Relaxed structures: PtNiSe2

A second layer was laid on a sheet of PtNiSe2, in different stackings. The atoms and the in-plane lattice relaxed, and the threefold axis kept the layers from sliding.

A sheet of PtNiSe2, relaxed in PBE+D3(BJ) (VASP):
4
Lattice="3.6345 0 0 -1.8173 3.1476 0 0 0 16.674" pbc="T T F"
Se 0 0 6.481
Pt 0 2.098 7.749
Ni 1.817 1.049 9.258
Se 0 0 10.173

A sheet of PtNiSe2, two layers, parallel, Se over Ni, relaxed in PBE+D3(BJ) (VASP):
8
Lattice="3.6405 0 0 -1.8202 3.1528 0 0 0 23.3841" pbc="T T F"
Se 0 2.102 6.615
Pt 1.82 1.051 7.869
Ni 0 0 9.362
Se 0 2.102 10.29
Se 0 0 13.103
Pt 0 2.102 14.358
Ni 1.82 1.051 15.863
Se 0 0 16.783

A sheet of PtNiSe2, two layers, turned 180°, Se over Ni, relaxed in PBE+D3(BJ) (VASP):
8
Lattice="3.6368 0 0 -1.8184 3.1495 0 0 0 23.3841" pbc="T T F"
Se 0 2.1 6.664
Pt 1.818 1.05 7.91
Ni 0 0 9.406
Se 0 2.1 10.366
Se 0 0 13.045
Pt 1.818 1.05 14.306
Ni 0 2.1 15.818
Se 0 0 16.729

A sheet of PtNiSe2, two layers, turned 180°, Se over Pt, relaxed in PBE+D3(BJ) (VASP):
8
Lattice="3.6362 0 0 -1.8181 3.149 0 0 0 23.3841" pbc="T T F"
Se 0 2.099 6.667
Pt 1.818 1.05 7.925
Ni 0 0 9.419
Se 0 2.099 10.349
Se 1.818 1.05 13.037
Pt 0 2.099 14.306
Ni 0 0 15.812
Se 1.818 1.05 16.729

A sheet of PtNiSe2, two layers, turned 180°, Se over Se, relaxed in PBE+D3(BJ) (VASP):
8
Lattice="3.6806 0 0 -1.8403 3.1875 0 0 0 24.0841" pbc="T T F"
Se 0 2.125 7.092
Pt 1.84 1.062 8.333
Ni 0 0 9.818
Se 0 2.125 10.663
Se 0 2.125 13.416
Pt 0 0 14.612
Ni 1.84 1.062 16.092
Se 0 2.125 17.018
